Relaxed structures: RuAuZn2

One point defect at a time was put into RuAuZn2: Zn vacancy; Au-on-Zn antisite; Au vacancy. The perfect cell has 32 atoms. Its lattice was held, and the atoms relaxed.

A neutral Zn vacancy in RuAuZn2 (P4/mmm), 32-atom cell, relaxed in r2SCAN:
{"group": "Immm", "cell": {"a": 8.225, "b": 8.225, "c": 13.499}, "sites": [["Au", "8l", 0, 0.2371, 0.119], ["Au", "8l", 0, 0.2488, 0.3743], ["Ru", "8m", 0.2438, 0.5, 0.3711], ["Ru", "8m", 0.2497, 0.5, 0.1231], ["Zn", "2b", 0, 0.5, 0.5], ["Zn", "2c", 0, 0, 0.5], ["Zn", "2d", 0, 0.5, 0], ["Zn", "4i", 0, 0, 0.2491], ["Zn", "4j", 0, 0.5, 0.2445], ["Zn", "8k", 0.25, 0.25, 0.25], ["Zn", "8n", 0.2499, 0.2436, 0]]}

A neutral Zn vacancy in RuAuZn2 (P4/mmm), 32-atom cell, relaxed in PBEsol:
{"group": "Immm", "cell": {"a": 8.172, "b": 8.172, "c": 13.469}, "sites": [["Au", "8l", 0, 0.251, 0.1257], ["Au", "8l", 0, 0.2628, 0.3812], ["Ru", "8m", 0.2444, 0, 0.1286], ["Ru", "8m", 0.2495, 0, 0.3768], ["Zn", "2a", 0, 0, 0], ["Zn", "2c", 0, 0, 0.5], ["Zn", "2d", 0, 0.5, 0], ["Zn", "4i", 0, 0, 0.2553], ["Zn", "4j", 0, 0.5, 0.2507], ["Zn", "8k", 0.25, 0.25, 0.25], ["Zn", "8n", 0.2499, 0.2438, 0]]}

A neutral Au-on-Zn antisite in RuAuZn2 (P4/mmm), 32-atom cell, relaxed in r2SCAN:
{"group": "Immm", "cell": {"a": 8.225, "b": 8.225, "c": 13.499}, "sites": [["Au", "2a", 0, 0, 0], ["Au", "8l", 0, 0.2491, 0.3747], ["Au", "8l", 0, 0.2551, 0.1281], ["Ru", "8m", 0.2437, 0.5, 0.3722], ["Ru", "8m", 0.2482, 0, 0.3755], ["Zn", "2b", 0, 0.5, 0.5], ["Zn", "2c", 0, 0, 0.5], ["Zn", "2d", 0, 0.5, 0], ["Zn", "4i", 0, 0, 0.2489], ["Zn", "4j", 0, 0.5, 0.2485], ["Zn", "8k", 0.25, 0.25, 0.25], ["Zn", "8n", 0.2492, 0.2493, 0]]}

A neutral Au-on-Zn antisite in RuAuZn2 (P4/mmm), 32-atom cell, relaxed in PBEsol:
{"group": "Immm", "cell": {"a": 8.172, "b": 8.172, "c": 13.469}, "sites": [["Au", "2b", 0, 0.5, 0.5], ["Au", "8l", 0, 0.2453, 0.3719], ["Au", "8l", 0, 0.2508, 0.1252], ["Ru", "8m", 0.2442, 0, 0.1279], ["Ru", "8m", 0.2483, 0.5, 0.1245], ["Zn", "2a", 0, 0, 0], ["Zn", "2c", 0, 0, 0.5], ["Zn", "2d", 0, 0.5, 0], ["Zn", "4i", 0, 0, 0.2515], ["Zn", "4j", 0, 0.5, 0.2509], ["Zn", "8k", 0.25, 0.25, 0.25], ["Zn", "8n", 0.249, 0.251, 0.5]]}

A neutral Au vacancy in RuAuZn2 (P4/mmm), 32-atom cell, relaxed in r2SCAN:
{"group": "I4/mmm", "cell": {"a": 8.225, "c": 13.499}, "sites": [["Au", "2a", 0, 0, 0], ["Au", "4c", 0, 0.5, 0], ["Au", "4d", 0, 0.5, 0.25], ["Au", "4e", 0, 0, 0.2528], ["Ru", "8f", 0.25, 0.25, 0.25], ["Ru", "8h", 0.2471, 0.2471, 0], ["Zn", "16n", 0, 0.2408, 0.3815], ["Zn", "16n", 0, 0.2507, 0.1263]]}

A neutral Au vacancy in RuAuZn2 (P4/mmm), 32-atom cell, relaxed in PBEsol:
{"group": "I4/mmm", "cell": {"a": 8.172, "c": 13.469}, "sites": [["Au", "2a", 0, 0, 0], ["Au", "4c", 0, 0.5, 0], ["Au", "4d", 0, 0.5, 0.25], ["Au", "4e", 0, 0, 0.2519], ["Ru", "8f", 0.25, 0.25, 0.25], ["Ru", "8h", 0.2469, 0.2469, 0], ["Zn", "16n", 0, 0.2404, 0.3815], ["Zn", "16n", 0, 0.2509, 0.1261]]}
